Relaxed structures: LiTaO3

In LiTaO3, every Li atom was replaced by H, K or Cu. Each began in the structure of LiTaO3, and the atoms and the lattice relaxed within its symmetry.

HTaO3 (R-3c), unstable to distortion according to a learned potential, relaxed in PBEsol (VASP):
{"group": "R-3c", "cell": {"a": 4.648, "c": 14.276}, "sites": [["H", "6a", 0, 0, 0.25], ["O", "18e", 0, 0.3131, 0.75], ["Ta", "6b", 0, 0, 0]]}
